Relaxed structures: C

One point defect at a time was put into pure C: C vacancy (site 1 of 2); C vacancy (site 2 of 2); O interstitial. The perfect cell has 36 atoms. Its lattice was held, and the atoms relaxed.

A neutral O interstitial in C (P63/mmc), 36-atom cell, spin-polarized, relaxed in rev-vdW-DF2 (VASP):
{"group": "R3m", "cell": {"a": 7.397, "c": 19.917}, "sites": [["C", "3a", 0, 0, 0.3009], ["C", "3a", 0, 0, 0.6404], ["C", "3a", 0, 0, 0.9678], ["C", "9b", 0.1055, 0.5528, 0.2961], ["C", "9b", 0.1105, 0.5552, 0.4824], ["C", "9b", 0.1106, 0.5553, 0.1456], ["C", "9b", 0.1107, 0.5554, 0.8117], ["C", "9b", 0.1108, 0.2216, 0.967], ["C", "9b", 0.1109, 0.5554, 0.9661], ["C", "9b", 0.2219, 0.4438, 0.8124], ["C", "9b", 0.222, 0.444, 0.482], ["C", "9b", 0.222, 0.4441, 0.1447], ["C", "18c", 0.0001, 0.3323, 0.9655], ["O", "3a", 0, 0, 0.7113]]}
